Orthorhombic Pd4Ag2ZnHg from first principles

Pd4Ag2ZnHg was built from Pd2AgZn (P4/mmm) by making a 3 + 3 superlattice of Zn and Hg (110) planes.

Method
r2SCAN: meta-GGA DFT, gave the structure
HSE06: hybrid DFT, relaxed for itself
PBEsol: plane-wave DFT, relaxed for itself

Computing times, on virtual CPUs of a shared AMD EPYC server
Method | k-points | One run
r2SCAN | 7×5×3 | 2.6 min on 2 CPUs
PBEsol | 7×5×3 | 76 s on 2 CPUs
HSE12s | 7×5×3 | 1.9 min on 16 CPUs
HSE06 | 7×5×3 | 92 s on 16 CPUs
One run is the wall time to compute the 24-atom cell from scratch, at fixed geometry with those k-points, plus any analysis of its bands, orbitals and charges, which differs between methods.

HSE06 tends to make a metal's bands too wide and its moments too large, so a GGA is often nearer to measurement. The density of states is a broadened average over interpolated bands, and can be 20% or more from the value at the Fermi level itself.

Structure
{"space_group": "Pmmm (No. 47)", "abc_angstrom": [4.277, 6.981, 12.79], "angles": [90, 90, 90], "sites": [["Hg", "2t", 0.5, 0.5, 0.3326], ["Zn", "1f", 0.5, 0.5, 0], ["Zn", "2r", 0, 0.5, 0.1659], ["Hg", "1g", 0, 0.5, 0.5], ["Pd", "4u", 0, 0.2515, 0.3237], ["Pd", "2m", 0, 0.2843, 0], ["Pd", "4v", 0.5, 0.2734, 0.1577], ["Pd", "2p", 0.5, 0.2413, 0.5], ["Ag", "2s", 0.5, 0, 0.3232], ["Ag", "1b", 0.5, 0, 0], ["Ag", "2q", 0, 0, 0.1559], ["Ag", "1c", 0, 0, 0.5]]}

Stability
At 0 K, the machine-learned potential MACE-MPA-0 finds no imaginary vibration in a supercell of 48 atoms.

Properties
Property | r2SCAN | HSE06 | PBEsol
Formation energy (eV/atom) | −0.264 | −0.371 | −0.245
Volume per atom (Å³) | 15.91 | 16.11 | 15.47
Density of states within 0.4 eV of E_F (states/eV per atom) | 0.23 | 0.19 | 0.26

It has no band gap in r2SCAN. It has none in HSE12s or HSE06 either.